Relaxed structures: WRh3

The amount of Sn in WRh3 was varied, by putting it in place of one W atom in cells of 24 and 16 atoms. In each cell the atoms and the lattice relaxed.

Sn substituting for W in WRh3 (P63/mmc), 16.7% Sn, relaxed in r2SCAN:
{"group": "R32", "cell": {"a": 9.482, "c": 13.124}, "sites": [["Rh", "9d", 0, 0.5011, 0], ["Rh", "9e", 0, 0.8336, 0.5], ["Rh", "18f", 0.0007, 0.8311, 0.1693], ["Rh", "18f", 0.0061, 0.5023, 0.333], ["Sn", "3a", 0, 0, 0], ["W", "6c", 0, 0, 0.3315], ["W", "9e", 0, 0.3326, 0.5]]}

Sn substituting for W in WRh3 (P63/mmc), 16.7% Sn, relaxed in PBEsol:
{"group": "R32", "cell": {"a": 9.439, "c": 13.075}, "sites": [["Rh", "9d", 0, 0.5012, 0], ["Rh", "9e", 0, 0.8334, 0.5], ["Rh", "18f", 0.0006, 0.8308, 0.1692], ["Rh", "18f", 0.0059, 0.5025, 0.3329], ["Sn", "3a", 0, 0, 0], ["W", "6c", 0, 0, 0.3315], ["W", "9e", 0, 0.3328, 0.5]]}

Sn substituting for W in WRh3 (P63/mmc), 16.7% Sn, relaxed in HSE06:
{"group": "R32", "cell": {"a": 9.432, "c": 13.056}, "sites": [["Rh", "9d", 0, 0.8334, 0], ["Rh", "9e", 0, 0.5012, 0.5], ["Rh", "18f", 0.0009, 0.8311, 0.6694], ["Rh", "18f", 0.0062, 0.5024, 0.833], ["Sn", "3b", 0, 0, 0.5], ["W", "6c", 0, 0, 0.1686], ["W", "9d", 0, 0.3324, 0]]}

Sn substituting for W in WRh3 (P63/mmc), 25% Sn, relaxed in r2SCAN:
{"group": "P-6m2", "cell": {"a": 5.483, "c": 8.773}, "sites": [["Rh", "3j", 0.5003, 0.0007, 0], ["Rh", "3k", 0.0013, 0.5007, 0.5], ["Rh", "6n", 0.3378, 0.1689, 0.2564], ["Sn", "1a", 0, 0, 0], ["W", "1b", 0, 0, 0.5], ["W", "2h", "1/3", "2/3", 0.2494]]}

Sn substituting for W in WRh3 (P63/mmc), 25% Sn, relaxed in PBEsol:
{"group": "P-6m2", "cell": {"a": 5.457, "c": 8.74}, "sites": [["Rh", "3j", 0.5005, 0.0011, 0], ["Rh", "3k", 0.0008, 0.5004, 0.5], ["Rh", "6n", 0.3382, 0.1691, 0.2562], ["Sn", "1a", 0, 0, 0], ["W", "1b", 0, 0, 0.5], ["W", "2h", "1/3", "2/3", 0.2495]]}

Sn substituting for W in WRh3 (P63/mmc), 25% Sn, relaxed in HSE06:
{"group": "P-6m2", "cell": {"a": 5.453, "c": 8.73}, "sites": [["Rh", "3j", 0.5005, 0.0009, 0], ["Rh", "3k", 0.0014, 0.5007, 0.5], ["Rh", "6n", 0.338, 0.169, 0.2566], ["Sn", "1a", 0, 0, 0], ["W", "1b", 0, 0, 0.5], ["W", "2h", "1/3", "2/3", 0.2488]]}
